Relaxed structures: SrCuTeF

A uniaxial stress strained SrCuTeF along [100]. Positive strain is tensile. The atoms and the rest of the lattice relaxed, so that the only stress is the imposed one.

SrCuTeF (P4/nmm), relaxed in LDA (Quantum ESPRESSO):
{"group": "P4/nmm", "origin": 2, "cell": {"a": 4.154, "c": 8.886}, "sites": [["Cu", "2a", 0.25, 0.75, 0], ["F", "2b", 0.25, 0.75, 0.5], ["Sr", "2c", 0.25, 0.25, 0.6468], ["Te", "2c", 0.25, 0.25, 0.1777]]}

SrCuTeF (P4/nmm), relaxed in r2SCAN+SOC (our DFT code):
{"group": "P4/nmm", "origin": 2, "cell": {"a": 4.24, "c": 9.203}, "sites": [["Cu", "2a", 0.25, 0.75, 0], ["F", "2b", 0.25, 0.75, 0.5], ["Sr", "2c", 0.25, 0.25, 0.6459], ["Te", "2c", 0.25, 0.25, 0.174]]}

SrCuTeF (P4/nmm), relaxed in rev-vdW-DF2 (CP2K):
{"group": "P4/nmm", "origin": 2, "cell": {"a": 4.272, "c": 9.154}, "sites": [["Cu", "2a", 0.25, 0.75, 0], ["F", "2b", 0.25, 0.75, 0.5], ["Sr", "2c", 0.25, 0.25, 0.6464], ["Te", "2c", 0.25, 0.25, 0.1784]]}

SrCuTeF (P4/nmm), -2.4% uniaxial strain along [100], relaxed in r2SCAN (our DFT code):
{"group": "Pmmn", "origin": 2, "cell": {"a": 4.139, "b": 4.24, "c": 9.347}, "sites": [["Cu", "2a", 0.25, 0.25, 0.9977], ["F", "2a", 0.25, 0.25, 0.4992], ["Sr", "2b", 0.25, 0.75, 0.3538], ["Te", "2b", 0.25, 0.75, 0.8262]]}

SrCuTeF (P4/nmm), -2.4% uniaxial strain along [100], relaxed in PBEsol (our DFT code):
{"group": "Pmmn", "origin": 2, "cell": {"a": 4.097, "b": 4.198, "c": 9.209}, "sites": [["Cu", "2a", 0.25, 0.25, 0.9975], ["F", "2a", 0.25, 0.25, 0.4992], ["Sr", "2b", 0.25, 0.75, 0.352], ["Te", "2b", 0.25, 0.75, 0.8256]]}

SrCuTeF (P4/nmm), -2.4% uniaxial strain along [100], relaxed in r2SCAN+SOC (our DFT code):
{"group": "Pmmn", "origin": 2, "cell": {"a": 4.139, "b": 4.24, "c": 9.347}, "sites": [["Cu", "2a", 0.25, 0.25, 0.9976], ["F", "2a", 0.25, 0.25, 0.4992], ["Sr", "2b", 0.25, 0.75, 0.3537], ["Te", "2b", 0.25, 0.75, 0.8261]]}

SrCuTeF (P4/nmm), -2.4% uniaxial strain along [100], relaxed in rev-vdW-DF2 (CP2K):
{"group": "Pmmn", "origin": 2, "cell": {"a": 4.17, "b": 4.275, "c": 9.306}, "sites": [["Cu", "2a", 0.25, 0.25, 0.9952], ["F", "2a", 0.25, 0.25, 0.4995], ["Sr", "2b", 0.25, 0.75, 0.3533], ["Te", "2b", 0.25, 0.75, 0.8219]]}

SrCuTeF (P4/nmm), -1.2% uniaxial strain along [100], relaxed in r2SCAN (our DFT code):
{"group": "Pmmn", "origin": 2, "cell": {"a": 4.19, "b": 4.24, "c": 9.274}, "sites": [["Cu", "2a", 0.25, 0.25, 0.9989], ["F", "2a", 0.25, 0.25, 0.4997], ["Sr", "2b", 0.25, 0.75, 0.3539], ["Te", "2b", 0.25, 0.75, 0.8261]]}

SrCuTeF (P4/nmm), -1.2% uniaxial strain along [100], relaxed in PBEsol (our DFT code):
{"group": "Pmmn", "origin": 2, "cell": {"a": 4.148, "b": 4.198, "c": 9.134}, "sites": [["Cu", "2a", 0.25, 0.25, 0.9988], ["F", "2a", 0.25, 0.25, 0.4996], ["Sr", "2b", 0.25, 0.75, 0.3521], ["Te", "2b", 0.25, 0.75, 0.8254]]}

SrCuTeF (P4/nmm), -1.2% uniaxial strain along [100], relaxed in LDA (Quantum ESPRESSO):
{"group": "Pmmn", "origin": 2, "cell": {"a": 4.104, "b": 4.152, "c": 8.968}, "sites": [["Cu", "2a", 0.25, 0.25, 0.9988], ["F", "2a", 0.25, 0.25, 0.4995], ["Sr", "2b", 0.25, 0.75, 0.353], ["Te", "2b", 0.25, 0.75, 0.8225]]}

SrCuTeF (P4/nmm), -1.2% uniaxial strain along [100], relaxed in r2SCAN+SOC (our DFT code):
{"group": "Pmmn", "origin": 2, "cell": {"a": 4.19, "b": 4.24, "c": 9.275}, "sites": [["Cu", "2a", 0.25, 0.25, 0.9989], ["F", "2a", 0.25, 0.25, 0.4997], ["Sr", "2b", 0.25, 0.75, 0.3539], ["Te", "2b", 0.25, 0.75, 0.8261]]}

SrCuTeF (P4/nmm), -1.2% uniaxial strain along [100], relaxed in rev-vdW-DF2 (CP2K):
{"group": "Pmmn", "origin": 2, "cell": {"a": 4.221, "b": 4.277, "c": 9.224}, "sites": [["Cu", "2a", 0.25, 0.25, 0.9968], ["F", "2a", 0.25, 0.25, 0.4973], ["Sr", "2b", 0.25, 0.75, 0.3534], ["Te", "2b", 0.25, 0.75, 0.8217]]}

SrCuTeF (P4/nmm), +1.2% uniaxial strain along [100], relaxed in r2SCAN (our DFT code):
{"group": "Pmmn", "origin": 2, "cell": {"a": 4.242, "b": 4.291, "c": 9.13}, "sites": [["Cu", "2a", 0.25, 0.25, 0.999], ["F", "2a", 0.25, 0.25, 0.4997], ["Sr", "2b", 0.25, 0.75, 0.3544], ["Te", "2b", 0.25, 0.75, 0.826]]}

SrCuTeF (P4/nmm), +1.2% uniaxial strain along [100], relaxed in PBEsol (our DFT code):
{"group": "Pmmn", "origin": 2, "cell": {"a": 4.199, "b": 4.249, "c": 8.984}, "sites": [["Cu", "2a", 0.25, 0.25, 0.9989], ["F", "2a", 0.25, 0.25, 0.4997], ["Sr", "2b", 0.25, 0.75, 0.3524], ["Te", "2b", 0.25, 0.75, 0.8252]]}

SrCuTeF (P4/nmm), +1.2% uniaxial strain along [100], relaxed in LDA (Quantum ESPRESSO):
{"group": "Pmmn", "origin": 2, "cell": {"a": 4.157, "b": 4.204, "c": 8.804}, "sites": [["Cu", "2a", 0.25, 0.25, 0.9988], ["F", "2a", 0.25, 0.25, 0.4996], ["Sr", "2b", 0.25, 0.75, 0.3534], ["Te", "2b", 0.25, 0.75, 0.8222]]}

SrCuTeF (P4/nmm), +1.2% uniaxial strain along [100], relaxed in r2SCAN+SOC (our DFT code):
{"group": "Pmmn", "origin": 2, "cell": {"a": 4.242, "b": 4.291, "c": 9.13}, "sites": [["Cu", "2a", 0.25, 0.25, 0.999], ["F", "2a", 0.25, 0.25, 0.4997], ["Sr", "2b", 0.25, 0.75, 0.3544], ["Te", "2b", 0.25, 0.75, 0.8259]]}

SrCuTeF (P4/nmm), +2.4% uniaxial strain along [100], relaxed in r2SCAN (our DFT code):
{"group": "Pmmn", "origin": 2, "cell": {"a": 4.244, "b": 4.342, "c": 9.058}, "sites": [["Cu", "2a", 0.25, 0.25, 0.9982], ["F", "2a", 0.25, 0.25, 0.4996], ["Sr", "2b", 0.25, 0.75, 0.3546], ["Te", "2b", 0.25, 0.75, 0.8259]]}

SrCuTeF (P4/nmm), +2.4% uniaxial strain along [100], relaxed in PBEsol (our DFT code):
{"group": "Pmmn", "origin": 2, "cell": {"a": 4.201, "b": 4.299, "c": 8.909}, "sites": [["Cu", "2a", 0.25, 0.25, 0.9979], ["F", "2a", 0.25, 0.25, 0.4996], ["Sr", "2b", 0.25, 0.75, 0.3525], ["Te", "2b", 0.25, 0.75, 0.8252]]}

SrCuTeF (P4/nmm), +2.4% uniaxial strain along [100], relaxed in LDA (Quantum ESPRESSO):
{"group": "Pmmn", "origin": 2, "cell": {"a": 4.16, "b": 4.254, "c": 8.725}, "sites": [["Cu", "2a", 0.25, 0.25, 0.9978], ["F", "2a", 0.25, 0.25, 0.4993], ["Sr", "2b", 0.25, 0.75, 0.3536], ["Te", "2b", 0.25, 0.75, 0.822]]}

SrCuTeF (P4/nmm), +2.4% uniaxial strain along [100], relaxed in r2SCAN+SOC (our DFT code):
{"group": "Pmmn", "origin": 2, "cell": {"a": 4.244, "b": 4.342, "c": 9.058}, "sites": [["Cu", "2a", 0.25, 0.25, 0.9982], ["F", "2a", 0.25, 0.25, 0.4996], ["Sr", "2b", 0.25, 0.75, 0.3546], ["Te", "2b", 0.25, 0.75, 0.8258]]}

SrCuTeF (P4/nmm), +2.4% uniaxial strain along [100], relaxed in rev-vdW-DF2 (CP2K):
{"group": "Pmmn", "origin": 2, "cell": {"a": 4.271, "b": 4.375, "c": 9.0}, "sites": [["Cu", "2a", 0.25, 0.25, 0.9963], ["F", "2a", 0.25, 0.25, 0.4967], ["Sr", "2b", 0.25, 0.75, 0.3539], ["Te", "2b", 0.25, 0.75, 0.8214]]}

SrCuTeF (P4/nmm), +2.4% uniaxial strain along [100], other dimensions held, relaxed in r2SCAN (our DFT code):
{"group": "Pmmn", "origin": 2, "cell": {"a": 4.24, "b": 4.342, "c": 9.202}, "sites": [["Cu", "2a", 0.25, 0.25, 0.9981], ["F", "2a", 0.25, 0.25, 0.4996], ["Sr", "2b", 0.25, 0.75, 0.3551], ["Te", "2b", 0.25, 0.75, 0.8271]]}

SrCuTeF (P4/nmm), +2.4% uniaxial strain along [100], other dimensions held, relaxed in PBEsol (our DFT code):
{"group": "Pmmn", "origin": 2, "cell": {"a": 4.198, "b": 4.299, "c": 9.059}, "sites": [["Cu", "2a", 0.25, 0.25, 0.9979], ["F", "2a", 0.25, 0.25, 0.4996], ["Sr", "2b", 0.25, 0.75, 0.3531], ["Te", "2b", 0.25, 0.75, 0.8266]]}

SrCuTeF (P4/nmm), +2.4% uniaxial strain along [100], other dimensions held, relaxed in r2SCAN+SOC (our DFT code):
{"group": "Pmmn", "origin": 2, "cell": {"a": 4.241, "b": 4.342, "c": 9.202}, "sites": [["Cu", "2a", 0.25, 0.25, 0.9981], ["F", "2a", 0.25, 0.25, 0.4996], ["Sr", "2b", 0.25, 0.75, 0.3551], ["Te", "2b", 0.25, 0.75, 0.827]]}

SrCuTeF (P4/nmm), +2.4% uniaxial strain along [100], other dimensions held, relaxed in rev-vdW-DF2 (CP2K):
{"group": "Pmmn", "origin": 2, "cell": {"a": 4.272, "b": 4.375, "c": 9.153}, "sites": [["Cu", "2a", 0.25, 0.25, 0.9961], ["F", "2a", 0.25, 0.25, 0.4968], ["Sr", "2b", 0.25, 0.75, 0.3545], ["Te", "2b", 0.25, 0.75, 0.8227]]}
